Relaxed structures: YMn6Sn6

A uniaxial stress strained YMn6Sn6 along [0001]. Positive strain is tensile. Indices refer to the conventional cell of the ordered crystal (P6/mmm). The atoms and the rest of the lattice relaxed, so that the only stress is the imposed one.

YMn6Sn6 (P6/mmm), -1.2% uniaxial strain along [0001], spin-polarized, relaxed in PBE (VASP):
{"group": "P6/mmm", "cell": {"a": 5.463, "c": 8.883}, "sites": [["Mn", "6i", 0, 0.5, 0.2484], ["Sn", "2c", "1/3", "2/3", 0], ["Sn", "2d", "1/3", "2/3", 0.5], ["Sn", "2e", 0, 0, 0.3345], ["Y", "1a", 0, 0, 0]]}

YMn6Sn6 (P6/mmm), +1.2% uniaxial strain along [0001], spin-polarized, relaxed in PBE (VASP):
{"group": "P6/mmm", "cell": {"a": 5.443, "c": 9.098}, "sites": [["Mn", "6i", 0, 0.5, 0.2483], ["Sn", "2c", "1/3", "2/3", 0], ["Sn", "2d", "1/3", "2/3", 0.5], ["Sn", "2e", 0, 0, 0.3325], ["Y", "1a", 0, 0, 0]]}

YMn6Sn6 (P6/mmm), +2.4% uniaxial strain along [0001], spin-polarized, relaxed in PBE (VASP):
{"group": "P6/mmm", "cell": {"a": 5.434, "c": 9.206}, "sites": [["Mn", "6i", 0, 0.5, 0.2481], ["Sn", "2c", "1/3", "2/3", 0], ["Sn", "2d", "1/3", "2/3", 0.5], ["Sn", "2e", 0, 0, 0.3312], ["Y", "1a", 0, 0, 0]]}

YMn6Sn6 (P6/mmm), +2.4% uniaxial strain along [0001], other dimensions held, spin-polarized, relaxed in PBE (VASP):
{"group": "P6/mmm", "cell": {"a": 5.452, "c": 9.206}, "sites": [["Mn", "6i", 0, 0.5, 0.2481], ["Sn", "2c", "1/3", "2/3", 0], ["Sn", "2d", "1/3", "2/3", 0.5], ["Sn", "2e", 0, 0, 0.3314], ["Y", "1a", 0, 0, 0]]}
